Computed properties of La6As2S (C2/m)

La6As2S was modelled from Sc6As2S (C2/m) by replacing Sc by La.

How was it computed?
We optimised the atoms and lattice with plane-wave r2SCAN, keeping the symmetry. For comparison we relaxed it with the hybrid HSE06, PBEsol and the machine-learned potential SevenNet-l3i5.

Computing times, on virtual CPUs of a shared AMD EPYC server
Method | k-points | One run
r2SCAN | 9×9×4 | 2.8 min on 2 CPUs
PBEsol | 9×9×4 | 2.6 min on 1 CPU
r2SCAN+rVV10 | 9×9×4 | 92 s on 2 CPUs
HSE06 | 9×9×4 | 2.9 min on 12 CPUs
SevenNet-l3i5 | n/a | under 1 s on 1 CPU
One run is the wall time to compute the 9-atom cell from scratch, at fixed geometry with those k-points, plus any analysis of its bands, orbitals and charges, which differs between methods.

The formation energy's elemental references include the S8 molecule. HSE06 tends to make a metal's bands too wide and its moments too large, so a GGA is often nearer to measurement. The density of states is a broadened average over interpolated bands, and can be 20% or more from the value at the Fermi level itself.

Where are the atoms?
Monoclinic, C2/m (No. 12), with a = 14.126 Å, b = 4.153 Å, c = 9.432 Å, β = 92.4°
S 2a (0, 0, 0)
La 4i (0.0651, 0, 0.722), 4i (0.6460, 0, 0.076), 4i (0.3365, 0, 0.582)
As 4i (0.2802, 0, 0.239)

What is known of its stability?
At 0 K, PBEsol finds no imaginary vibration at the zone centre.

What does the calculation predict?
Property | Method and value
Formation energy (eV/atom) | r2SCAN gives −1.269, HSE06 gives −1.255, PBEsol gives −1.118, SevenNet-l3i5 gives −1.134
Volume per atom (Å³) | r2SCAN gives 30.71, HSE06 gives 30.66, PBEsol gives 28.84, SevenNet-l3i5 gives 30.93
Bulk modulus (GPa) | r2SCAN gives 47, PBEsol gives 49, SevenNet-l3i5 gives 43
Density of states within 0.4 eV of E_F (states/eV per atom) | r2SCAN gives 0.96, HSE06 gives 0.76, PBEsol gives 1.02
Shear modulus (GPa) | r2SCAN gives 22, PBEsol gives 23, SevenNet-l3i5 gives 14
Debye temperature from elasticity (K) | r2SCAN gives 202, PBEsol gives 202, SevenNet-l3i5 gives 161

It has no band gap in r2SCAN, and the states at the Fermi level are mainly La d. It has none in HSE06 either.